Relaxed structures: ZrSeTe

Sheets with different numbers of (0001) layers were taken from layered ZrSeTe, stacked as in the bulk. Indices refer to the conventional cell of the ordered crystal (P63mc). Each sheet stands free in vacuum, and its atoms and in-plane lattice relaxed.

ZrSeTe (P63mc), relaxed in rVV10:
{"group": "P6_3mc", "cell": {"a": 3.92, "c": 13.235}, "sites": [["Se", "2a", 0, 0, 0.1137], ["Te", "2b", "1/3", "2/3", 0.8574], ["Zr", "2b", "1/3", "2/3", 0.5004]]}

A sheet of ZrSeTe (P63mc), 1 layer, relaxed in r2SCAN+D3(BJ):
3
Lattice="3.899 0 0 -1.9495 3.3766 0 0 0 16.3931" pbc="T T F"
Te 2.924 0.563 6.537
Zr -0.975 2.814 8.394
Se 0.975 1.688 9.855

A sheet of ZrSeTe (P63mc), 1 layer, relaxed in rVV10:
3
Lattice="3.9179 0 0 -1.959 3.393 0 0 0 16.3931" pbc="T T F"
Te 2.939 0.565 6.499
Zr -0.979 2.827 8.398
Se 0.98 1.696 9.889

A sheet of ZrSeTe (P63mc), 2 layers, relaxed in r2SCAN+D3(BJ):
6
Lattice="3.8953 0 0 -1.9476 3.3734 0 0 0 23.0107" pbc="T T F"
Te 2.921 0.562 6.535
Zr -0.974 2.811 8.39
Se 0.974 1.687 9.855
Te -0.974 2.811 13.158
Zr 2.921 0.562 15.011
Se 0.974 1.687 16.476

A sheet of ZrSeTe (P63mc), 2 layers, relaxed in rVV10:
6
Lattice="3.9183 0 0 -1.9591 3.3933 0 0 0 23.0107" pbc="T T F"
Te 2.939 0.566 6.488
Zr -0.98 2.828 8.385
Se 0.98 1.697 9.883
Te -0.98 2.828 13.127
Zr 2.939 0.566 15.024
Se 0.98 1.697 16.517

A sheet of ZrSeTe (P63mc), 3 layers, relaxed in r2SCAN+D3(BJ):
9
Lattice="3.8941 0 0 -1.947 3.3724 0 0 0 29.6283" pbc="T T F"
Te 2.921 0.562 6.54
Zr -0.973 2.81 8.396
Se 0.974 1.686 9.861
Te -0.973 2.81 13.157
Zr 2.921 0.562 15.008
Se 0.974 1.686 16.474
Te 2.921 0.562 19.769
Zr -0.973 2.81 21.623
Se 0.974 1.686 23.088

A sheet of ZrSeTe (P63mc), 3 layers, relaxed in rVV10:
9
Lattice="3.9186 0 0 -1.9593 3.3936 0 0 0 29.6283" pbc="T T F"
Te 2.939 0.566 6.487
Zr -0.98 2.828 8.384
Se 0.98 1.697 9.882
Te -0.98 2.828 13.117
Zr 2.939 0.566 15.011
Se 0.98 1.697 16.511
Te 2.939 0.566 19.746
Zr -0.98 2.828 21.643
Se 0.98 1.697 23.135

A sheet of ZrSeTe (P63mc), 5 layers, relaxed in r2SCAN+D3(BJ):
15
Lattice="3.8929 0 0 -1.9464 3.3714 0 0 0 42.8635" pbc="T T F"
Te 2.92 0.562 6.543
Zr -0.973 2.809 8.4
Se 0.973 1.686 9.865
Te -0.973 2.809 13.164
Zr 2.92 0.562 15.016
Se 0.973 1.686 16.483
Te 2.92 0.562 19.774
Zr -0.973 2.809 21.625
Se 0.973 1.686 23.093
Te -0.973 2.809 26.384
Zr 2.92 0.562 28.235
Se 0.973 1.686 29.702
Te 2.92 0.562 33
Zr -0.973 2.809 34.855
Se 0.973 1.686 36.32

A sheet of ZrSeTe (P63mc), 5 layers, relaxed in rVV10:
15
Lattice="3.919 0 0 -1.9595 3.3939 0 0 0 42.8635" pbc="T T F"
Te 2.939 0.566 6.486
Zr -0.98 2.828 8.383
Se 0.98 1.697 9.88
Te -0.98 2.828 13.115
Zr 2.939 0.566 15.009
Se 0.98 1.697 16.509
Te 2.939 0.566 19.735
Zr -0.98 2.828 21.628
Se 0.98 1.697 23.129
Te -0.98 2.828 26.355
Zr 2.939 0.566 28.248
Se 0.98 1.697 29.749
Te 2.939 0.566 32.983
Zr -0.98 2.828 34.879
Se 0.98 1.697 36.372
